Relaxed structures: VMoPt14

In VMoPt14, every Mo atom was replaced by Ti, Cr or Nb. Each began in the structure of VMoPt14, and the atoms and the lattice relaxed within its symmetry.

TiVPt14 (Imm2), spin-polarized, relaxed in PBEsol:
{"group": "Imm2", "cell": {"a": 5.489, "b": 9.121, "c": 9.521}, "sites": [["Pt", "2a", 0, 0, 0.4987], ["Pt", "2b", 0, 0.5, 0.4995], ["Pt", "4c", 0.2483, 0.5, 0.2487], ["Pt", "4c", 0.2498, 0, 0.2514], ["Pt", "4d", 0, 0.2503, 0.8348], ["Pt", "4d", 0, 0.2503, 0.3334], ["Pt", "8e", 0.2482, 0.2509, 0.0827], ["Ti", "2a", 0, 0, 0.0004], ["V", "2b", 0, 0.5, 0.0004]]}

VCrPt14 (Imm2), spin-polarized, relaxed in PBEsol:
{"group": "Imm2", "cell": {"a": 5.471, "b": 9.152, "c": 9.476}, "sites": [["Cr", "2a", 0, 0, 0.9997], ["Pt", "2a", 0, 0, 0.4997], ["Pt", "2b", 0, 0.5, 0.4994], ["Pt", "4c", 0.2478, 0.5, 0.2479], ["Pt", "4c", 0.2492, 0.5, 0.7522], ["Pt", "4d", 0, 0.2504, 0.3334], ["Pt", "4d", 0, 0.2514, 0.8352], ["Pt", "8e", 0.248, 0.2515, 0.0827], ["V", "2b", 0, 0.5, 0.9996]]}

NbVPt14 (Imm2), spin-polarized, relaxed in PBEsol:
{"group": "Imm2", "cell": {"a": 5.509, "b": 9.142, "c": 9.549}, "sites": [["Nb", "2a", 0, 0, 0.9998], ["Pt", "2a", 0, 0, 0.5014], ["Pt", "2b", 0, 0.5, 0.4998], ["Pt", "4c", 0.2486, 0.5, 0.7514], ["Pt", "4c", 0.2499, 0, 0.7482], ["Pt", "4d", 0, 0.2503, 0.6667], ["Pt", "4d", 0, 0.2509, 0.1652], ["Pt", "8e", 0.248, 0.2518, 0.9174], ["V", "2b", 0, 0.5, 0.9998]]}
